Relaxed structures: Ge3Si3N8

The amount of O in Ge3Si3N8 was varied, by putting it in place of one N atom (site 4 of 8) in cells of 28 and 14 atoms. In each cell the atoms and the lattice relaxed.

O substituting for N (site 4 of 8) in Ge3Si3N8 (Pm), 6.25% O, spin-polarized, relaxed in PBEsol (VASP):
28
Lattice="0 5.9754 0 -7.8759 0 -0.0748 4.0025 2.9877 6.9486" pbc="T T T"
N -2.496 2.977 0.102
N -2.496 5.986 0.102
Ge -2.496 4.482 1.148
Ge -2.482 1.494 1.184
Ge -5.547 4.482 1.528
Ge -5.451 1.494 1.652
N -6.386 2.997 2.116
N -6.386 5.966 2.116
N -1.014 1.494 2.268
N -3.89 4.482 2.332
N -1.069 4.482 2.296
N -3.794 1.494 2.449
Ge -0.193 2.993 2.847
Ge -0.193 5.97 2.847
Si -3.696 4.482 4.076
Si -3.684 7.469 4.153
N -2.877 2.988 4.629
N -2.877 5.975 4.629
N 0.052 2.967 4.674
N 0.052 5.997 4.674
N 2.547 4.482 4.854
N 2.548 7.469 4.882
Si 1.688 2.99 5.307
Si 1.688 5.973 5.307
Si -1.418 2.959 5.589
Si -1.418 6.005 5.589
O -1.496 4.482 6.291
N -1.444 7.469 6.593

O substituting for N (site 4 of 8) in Ge3Si3N8 (Pm), 12.5% O, spin-polarized, relaxed in PBEsol (VASP):
14
Lattice="0 2.9808 0 7.8912 0 0.1406 -4.0662 0 -7.1603" pbc="T T T"
N 1.3 0 -6.926
Ge 1.369 1.49 -5.83
Ge -1.617 1.49 -5.34
N -2.463 0 -4.675
N 2.866 1.49 -4.737
N 0.054 1.49 -4.559
Ge 3.683 0 -4.085
Si 0.129 1.49 -2.842
N 0.939 0 -2.346
N 3.903 0 -2.228
N 6.405 1.49 -1.967
Si 5.535 0 -1.539
Si 2.388 0 -1.422
O 2.286 1.49 -0.641
